Relaxed structures: InGaP2

Films of InGaP2 with (110) faces were cut to different thicknesses. Each has the bulk's composition, and bare surfaces. Indices refer to the conventional cell of the ordered crystal (Pmn21). On the cubic axes of the simpler crystal in which Ga and In aren't told apart, (110) is of the type {310}. The in-plane lattice was held at the bulk's, and all atoms relaxed.

InGaP2 (Pmn21), relaxed in PBEsol:
{"group": "Pmn2_1", "cell": {"a": 3.992, "b": 8.022, "c": 5.648}, "sites": [["Ga", "2a", 0, 0.6165, 0.9977], ["In", "2a", 0, 0.1343, 0.9999], ["P", "2a", 0, 0.389, 0.7312], ["P", "2a", 0, 0.8624, 0.7712]]}

The (110) surface of InGaP2 (Pmn21), 3.6 Å film, relaxed in PBEsol:
8
Lattice="5.6477 0 0 0 8.9588 0 0 0 15.7446" pbc="T T F"
P 0.716 7.716 6.205
P 4.748 6.342 6.79
Ga 2.526 6.734 7.275
In 0.481 0.832 7.693
In 3.304 1.835 8.052
Ga 5.35 4.891 8.47
P 1.925 5.284 8.955
P 3.54 3.91 9.539

The (110) surface of InGaP2 (Pmn21), 3.6 Å film, relaxed in r2SCAN:
8
Lattice="5.6742 0 0 0 8.9898 0 0 0 15.7446" pbc="T T F"
P 0.706 7.732 6.199
P 4.755 6.372 6.813
Ga 2.518 6.727 7.246
In 0.533 0.833 7.682
In 3.37 1.843 8.062
Ga 5.355 4.938 8.499
P 1.918 5.294 8.932
P 3.543 3.934 9.545

The (110) surface of InGaP2 (Pmn21), 7.1 Å film, relaxed in PBEsol:
16
Lattice="5.6477 0 0 0 8.9588 0 0 0 19.3153" pbc="T T F"
In 3.246 0.459 6.132
P 4.788 6.91 6.816
P 0.897 8.255 7.331
Ga 5.246 4.86 7.876
P 4.154 2.81 8.059
Ga 2.788 7.094 8.454
In 0.059 1.037 9.107
P 1.411 5.266 9.21
P 4.235 8.138 10.105
In 2.883 3.407 10.208
Ga 5.612 6.309 10.861
P 1.33 1.635 11.257
Ga 2.422 8.543 11.439
P 3.721 5.148 11.985
P 1.964 6.493 12.499
In 0.423 3.986 13.183

The (110) surface of InGaP2 (Pmn21), 7.1 Å film, relaxed in r2SCAN:
16
Lattice="5.6742 0 0 0 8.9898 0 0 0 19.3153" pbc="T T F"
In 3.167 0.372 5.883
P 4.827 6.92 6.807
P 0.917 8.28 7.332
Ga 5.305 4.861 7.849
P 4.198 2.827 8.052
Ga 2.805 7.121 8.445
In 0.061 1.042 9.111
P 1.417 5.287 9.21
P 4.254 8.163 10.105
In 2.898 3.418 10.204
Ga 5.642 6.329 10.87
P 1.361 1.633 11.263
Ga 2.468 8.589 11.467
P 3.754 5.17 11.984
P 1.99 6.53 12.508
In 0.33 4.088 13.432

The (110) surface of InGaP2 (Pmn21), 10.7 Å film, relaxed in PBEsol:
24
Lattice="5.6477 0 0 0 8.9588 0 0 0 22.8861" pbc="T T F"
In 1.609 1.954 6.518
P 4.892 6.835 6.837
P 0.972 8.235 7.299
Ga 5.487 4.859 7.925
P 4.433 2.758 7.954
Ga 2.912 7.144 8.342
In 0.054 0.806 9.208
P 1.633 5.374 9.3
In 3.126 3.46 10.059
P 4.167 7.992 10.183
Ga 0.105 6.346 10.907
P 1.672 1.628 11.009
P 4.496 4.594 11.877
Ga 2.929 8.835 11.979
P 1.344 7.189 12.703
In 0.302 2.763 12.827
P 4.457 0.848 13.586
In 2.878 5.417 13.678
Ga 0.088 8.037 14.544
P 1.609 3.464 14.932
Ga 2.664 1.363 14.961
P 3.796 6.947 15.587
P 2.068 8.346 16.049
In 4.433 4.269 16.368

The (110) surface of InGaP2 (Pmn21), 10.7 Å film, relaxed in r2SCAN:
24
Lattice="5.6742 0 0 0 8.9898 0 0 0 22.8861" pbc="T T F"
In 1.36 1.751 6.145
P 4.93 6.826 6.827
P 0.979 8.233 7.315
P 4.494 2.781 7.93
Ga 5.563 4.86 7.907
Ga 2.954 7.157 8.343
In 0.077 0.828 9.197
P 1.654 5.397 9.301
In 3.162 3.473 10.036
P 4.212 8.027 10.179
Ga 0.118 6.368 10.924
P 1.704 1.643 11.007
P 4.541 4.601 11.879
Ga 2.955 8.866 11.962
P 1.375 7.207 12.707
In 0.325 2.771 12.85
P 4.491 0.847 13.585
In 2.914 5.416 13.689
Ga 0.117 8.077 14.544
Ga 2.726 1.384 14.979
P 1.657 3.463 14.956
P 3.816 7 15.571
P 2.093 8.407 16.059
In 4.197 4.493 16.741
